Orthorhombic AgCu3Al8 from first principles

This crystal was built from RuCu3Al8 (C222; itself made from Al2Cu by substitution) by replacing Ru by Ag.

VASP relaxed the cell in r2SCAN, with PBE PAW potentials (Al, Cu, Ag), a 500 eV cutoff, Gaussian smearing of 0.1 eV. A copy was also relaxed with the machine-learned potential MACE-MPA-0.

Computing times, on virtual CPUs of a shared Intel Xeon server
Method | k-points | One run
r2SCAN (VASP) | 7×7×4 | not given
r2SCAN (GPAW) | 7×7×4 | 2.4 min on 8 CPUs
LAK (VASP) | 7×7×4 | not given
MACE-MPA-0 | n/a | under 1 s on 1 CPU
One run is the wall time to compute the 12-atom cell from scratch, at fixed geometry with those k-points, plus any analysis of its bands, orbitals and charges, which differs between methods.

The density of states is a broadened average over interpolated bands, and can be 20% or more from the value at the Fermi level itself.

Method | Formation energy (eV/atom) | Volume per atom (Å³) | Bulk modulus (GPa) | Density of states within 0.4 eV of E_F (states/eV per atom)
r2SCAN | −0.081 | 15.13 | n/a | 0.30
MACE-MPA-0 | −0.088 | 15.68 | 98 | n/a

It has no band gap in r2SCAN. With 10×10×5 k-points in place of 7×7×4, r2SCAN gives a density of states within 0.4 eV of E_F of 0.33 states/eV per atom.

At 0 K, MACE-MPA-0 finds no imaginary vibration in a supercell of 48 atoms.

The crystal is orthorhombic (C222). Its primitive cell in POSCAR format:
AgCu3Al8
1.0
0 -2.4614 -4.2663
0 -2.4614 4.2663
-8.6462 0 0
Al Cu Ag
8 3 1
Direct
0.6668 0.8514 0.7425
0 0.5 0.586
0 0.5 0.8967
0.3332 0.1486 0.7425
0.1486 0.3332 0.2575
0.5 0 0.1033
0.5 0 0.414
0.8514 0.6668 0.2575
0 0 0
0 0 0.5
0.5 0.5 0.5
0.5 0.5 0